CaBaTi2O6 (Amm2)

This crystal was derived from CaPbTi2O6 (Amm2) by replacing Pb by Ba.

How was it computed?
Structure relaxed by r2SCAN in the program VASP. Also run on that structure: the hybrid HSE06 (VASP).

Computing times, on virtual CPUs of a shared Intel Xeon server
Method | k-points | One run
r2SCAN (VASP) | 7×4×4 | 5 min on 1 CPU
MN15-L (VASP) | 7×4×4 | 17 min on 2 CPUs
LC-ωPBE (VASP) | 4×3×3 | 5.5 min on 16 CPUs
HSE06 (VASP) | 4×3×3 | 6 min on 16 CPUs
One run is the wall time to compute the 10-atom cell from scratch, at fixed geometry with those k-points, plus any analysis of its bands, orbitals and charges, which differs between methods.

The thermal expansion is from quasi-harmonic theory to first order, for the perfect crystal. Against 74 measured crystals, r2SCAN's mean coefficient was typically 10% off, and one time in ten 30% or more. PBEsol's was no worse, at 9% and 21%. The phonons were computed in supercells, with k-meshes of their own. The learned potential's expansion is only a rough guide: typically 10% off PBEsol's, and at times a third or more.

What does the calculation predict?
Property | r2SCAN | HSE06
Band gap (eV) | 2.48 | 3.60
Formation energy (eV/atom) | −3.438 | n/a
Volume per atom (Å³) | 12.62 | n/a
Mean linear thermal expansion coefficient at 300 K (10⁻⁶/K) | 6.81 | n/a

In r2SCAN the gap is indirect; the valence edge is mainly O p; the conduction edge is mainly Ti d. In Quantum ESPRESSO, PBEsol gives a mean linear thermal expansion coefficient at 300 K of 8.10 × 10⁻⁶/K (while in VASP it gives 6.55 × 10⁻⁶/K). LC-ωPBE typically makes a semiconductor's gap 4.5 eV too wide. The hybrid LC-ωPBE in the program VASP disagrees on the band gap, giving 8.94 eV. mBJ in the program VASP has no result, as it failed a test of convergence.

What is known of its stability?
At 0 K, r2SCAN finds no imaginary vibration at the zone centre.

Where are the atoms?
The crystal is orthorhombic (Amm2). Its primitive cell in fractional coordinates:
a, b, c = 3.855, 5.736, 5.736 Å; α, β, γ = 84.22°, 90°, 90°
O 0.5 0.8083 0.8083
O 0.5 0.3489 0.3489
O 0 0.0728 0.5848
O 0 0.5848 0.0728
O 0.5 0.8659 0.2982
O 0.5 0.2982 0.8659
Ca 0 0.0044 0.0044
Ti 0.5 0.052 0.5329
Ti 0.5 0.5329 0.052
Ba 0 0.5602 0.5602